Crystal record: TiCrN2 (Fd-3m)

This crystal was built from TiCrN2 (P4/mmm; itself made from TiN by substitution) by rearranging the Ti and Cr atoms into a pattern of space group Fd-3m.

Method
The geometry is from PBEsol (Quantum ESPRESSO, 40 Ry cutoff) under symmetry constraints. Single-point runs followed with LDA (VASP). Values from the machine-learned potential PET-OMat-S follow a separate relaxation.

Computing times, on virtual CPUs of a shared server
Method | k-points | One run
PBEsol (Quantum ESPRESSO) | 8×8×8 | 3 min on 8 CPUs
LDA (VASP) | 8×8×8 | not given
PET-OMat-S | n/a | under 1 s on 1 CPU
One run is the wall time to compute the 16-atom cell from scratch, at fixed geometry with those k-points, plus any analysis of its bands, orbitals and charges, which differs between methods.

Bulk TiCrN2 (Fd-3m order) was computed with parallel spins. At its relaxed geometry under PBEsol, one antiparallel start ends about 55 meV per magnetic atom higher, and no other order was tried.

Structure
The crystal is cubic (Fd-3m). Its primitive cell in extended XYZ format, in Å:
16
Lattice="2.9305 2.9305 4.1444 -2.9305 2.9305 -4.1444 -2.9305 -2.9305 4.1444" pbc="T T T"
N -0.031 0 2.094
N -2.9 0 2.094
N -2.9 2.931 2.051
N -0.031 2.931 2.051
N -1.465 -1.435 4.123
N -1.465 1.496 0.022
N -1.465 4.365 0.022
N -1.465 1.435 4.123
Ti 0 0 0
Ti -2.931 0 0
Ti 1.465 1.465 2.072
Ti -1.465 1.465 -2.072
Cr 0 0 4.144
Cr 0 2.931 0
Cr -1.465 1.465 2.072
Cr -1.465 -1.465 2.072

Properties
Formation energy (eV/atom): PBEsol gives −1.251, PET-OMat-S gives −1.102
Spin moment per atom (μB): PBEsol gives 0.51, LDA gives 0.45
Volume per atom (Å³): PBEsol gives 8.90, PET-OMat-S gives 9.15
Bulk modulus (GPa): PET-OMat-S gives 226

It has no band gap in PBEsol, and the states at the Fermi level are mainly Cr d and Ti d.

Stability
At 0 K, PET-OMat-S finds it unstable, with imaginary vibration at the zone centre (down to 51i cm⁻¹). In PBEsol another ordering, of space group R-3m, lies 20 meV/atom lower.